Relaxed structures: La2Pd3NiGa2

One point defect at a time was put into La2Pd3NiGa2: Ni-on-Ga antisite (next to 3 Ni and 3 Pd); Ga-on-Pd antisite (site 1 of 3); Pd interstitial. The perfect cell has 32 atoms. Its lattice was held, and the atoms relaxed.

La2Pd3NiGa2 (P3m1), relaxed in r2SCAN+rVV10:
{"group": "P3m1", "cell": {"a": 4.355, "c": 9.628}, "sites": [["Ga", "1c", "2/3", "1/3", 0.2548], ["Ga", "1c", "2/3", "1/3", 0.7432], ["La", "1a", 0, 0, 0.0004], ["La", "1b", "1/3", "2/3", 0.5104], ["Ni", "1a", 0, 0, 0.7042], ["Pd", "1a", 0, 0, 0.3211], ["Pd", "1b", "1/3", "2/3", 0.1861], ["Pd", "1b", "1/3", "2/3", 0.8166]]}

A neutral Ni-on-Ga antisite (next to 3 Ni and 3 Pd) in La2Pd3NiGa2 (P3m1), 32-atom cell, relaxed in r2SCAN:
{"group": "P3m1", "cell": {"a": 8.739, "c": 9.708}, "sites": [["Ga", "1a", 0, 0, 0.2529], ["Ga", "3d", 0.5001, 0.0001, 0.744], ["Ga", "3d", 0.5002, 0.0003, 0.2555], ["La", "1b", "1/3", "2/3", 0.5095], ["La", "1c", "2/3", "1/3", 0.0034], ["La", "3d", 0.1643, 0.3285, 0.9971], ["La", "3d", 0.3234, 0.1617, 0.5134], ["Ni", "1a", 0, 0, 0.7351], ["Ni", "1c", "2/3", "1/3", 0.7074], ["Ni", "3d", 0.1644, 0.3287, 0.7092], ["Pd", "1b", "1/3", "2/3", 0.1822], ["Pd", "1b", "1/3", "2/3", 0.8132], ["Pd", "1c", "2/3", "1/3", 0.327], ["Pd", "3d", 0.1673, 0.3346, 0.3169], ["Pd", "3d", 0.3316, 0.1658, 0.8127], ["Pd", "3d", 0.3348, 0.1674, 0.1898]]}

A neutral Ni-on-Ga antisite (next to 3 Ni and 3 Pd) in La2Pd3NiGa2 (P3m1), 32-atom cell, relaxed in PBEsol:
{"group": "P3m1", "cell": {"a": 8.692, "c": 9.478}, "sites": [["Ga", "1a", 0, 0, 0.2531], ["Ga", "3d", 0, 0.5, 0.7443], ["Ga", "3d", 0.5003, 0.0006, 0.2563], ["La", "1b", "1/3", "2/3", 0.5089], ["La", "1c", "2/3", "1/3", 0.0023], ["La", "3d", 0.1639, 0.3277, 0.997], ["La", "3d", 0.3225, 0.1612, 0.5126], ["Ni", "1a", 0, 0, 0.7375], ["Ni", "1c", "2/3", "1/3", 0.7012], ["Ni", "3d", 0.1646, 0.3293, 0.7061], ["Pd", "1b", "1/3", "2/3", 0.1794], ["Pd", "1b", "1/3", "2/3", 0.818], ["Pd", "1c", "2/3", "1/3", 0.3313], ["Pd", "3d", 0.1673, 0.3347, 0.3187], ["Pd", "3d", 0.3324, 0.1662, 0.8156], ["Pd", "3d", 0.3352, 0.1676, 0.1879]]}

A neutral Ni-on-Ga antisite (next to 3 Ni and 3 Pd) in La2Pd3NiGa2 (P3m1), 32-atom cell, relaxed in r2SCAN+rVV10:
{"group": "P3m1", "cell": {"a": 8.709, "c": 9.628}, "sites": [["Ga", "1a", 0, 0, 0.2528], ["Ga", "3d", 0.5, 0, 0.7438], ["Ga", "3d", 0.5002, 0.0004, 0.2556], ["La", "1b", "1/3", "2/3", 0.5097], ["La", "1c", "2/3", "1/3", 0.003], ["La", "3d", 0.1642, 0.3284, 0.9971], ["La", "3d", 0.3233, 0.1616, 0.5133], ["Ni", "1a", 0, 0, 0.7355], ["Ni", "1c", "2/3", "1/3", 0.7047], ["Ni", "3d", 0.1645, 0.3289, 0.7079], ["Pd", "1b", "1/3", "2/3", 0.1809], ["Pd", "1b", "1/3", "2/3", 0.8156], ["Pd", "1c", "2/3", "1/3", 0.3288], ["Pd", "3d", 0.1673, 0.3347, 0.3177], ["Pd", "3d", 0.3318, 0.1659, 0.8141], ["Pd", "3d", 0.335, 0.1675, 0.1889]]}

A neutral Ga-on-Pd antisite (site 1 of 3) in La2Pd3NiGa2 (P3m1), 32-atom cell, relaxed in r2SCAN:
{"group": "P3m1", "cell": {"a": 8.739, "c": 9.708}, "sites": [["Ga", "1b", "1/3", "2/3", 0.3241], ["Ga", "1c", "2/3", "1/3", 0.2494], ["Ga", "1c", "2/3", "1/3", 0.7461], ["Ga", "3d", 0.1647, 0.3294, 0.2533], ["Ga", "3d", 0.1664, 0.3328, 0.7428], ["La", "1a", 0, 0, 0.5058], ["La", "1b", "1/3", "2/3", 0.9934], ["La", "3d", 0.3343, 0.1671, 0.0011], ["La", "3d", 0.5028, 0.0056, 0.5132], ["Ni", "1b", "1/3", "2/3", 0.7062], ["Ni", "3d", 0.3342, 0.1671, 0.7071], ["Pd", "1a", 0, 0, 0.1826], ["Pd", "1a", 0, 0, 0.8113], ["Pd", "3d", 0.0003, 0.5002, 0.8153], ["Pd", "3d", 0.0083, 0.5041, 0.192], ["Pd", "3d", 0.3342, 0.1671, 0.3177]]}

A neutral Ga-on-Pd antisite (site 1 of 3) in La2Pd3NiGa2 (P3m1), 32-atom cell, relaxed in PBEsol:
{"group": "P3m1", "cell": {"a": 8.692, "c": 9.478}, "sites": [["Ga", "1b", "1/3", "2/3", 0.3295], ["Ga", "1c", "2/3", "1/3", 0.2503], ["Ga", "1c", "2/3", "1/3", 0.7484], ["Ga", "3d", 0.1644, 0.3288, 0.2538], ["Ga", "3d", 0.1665, 0.3331, 0.7419], ["La", "1a", 0, 0, 0.5062], ["La", "1b", "1/3", "2/3", 0.9948], ["La", "3d", 0.3341, 0.1671, 0.0005], ["La", "3d", 0.5038, 0.0076, 0.5129], ["Ni", "1b", "1/3", "2/3", 0.7004], ["Ni", "3d", 0.3343, 0.1671, 0.7029], ["Pd", "1a", 0, 0, 0.1796], ["Pd", "1a", 0, 0, 0.8162], ["Pd", "3d", 0.0011, 0.5005, 0.8193], ["Pd", "3d", 0.0079, 0.5039, 0.1894], ["Pd", "3d", 0.3342, 0.1671, 0.3198]]}

A neutral Ga-on-Pd antisite (site 1 of 3) in La2Pd3NiGa2 (P3m1), 32-atom cell, relaxed in r2SCAN+rVV10:
{"group": "P3m1", "cell": {"a": 8.709, "c": 9.628}, "sites": [["Ga", "1b", "1/3", "2/3", 0.3256], ["Ga", "1c", "2/3", "1/3", 0.2493], ["Ga", "1c", "2/3", "1/3", 0.7465], ["Ga", "3d", 0.1649, 0.3298, 0.2538], ["Ga", "3d", 0.1664, 0.3329, 0.7423], ["La", "1a", 0, 0, 0.5063], ["La", "1b", "1/3", "2/3", 0.9938], ["La", "3d", 0.334, 0.167, 0.001], ["La", "3d", 0.503, 0.006, 0.5132], ["Ni", "1b", "1/3", "2/3", 0.7044], ["Ni", "3d", 0.3342, 0.1671, 0.7056], ["Pd", "1a", 0, 0, 0.182], ["Pd", "1a", 0, 0, 0.8134], ["Pd", "3d", 0.0005, 0.5002, 0.817], ["Pd", "3d", 0.0078, 0.5039, 0.1904], ["Pd", "3d", 0.3343, 0.1671, 0.3186]]}
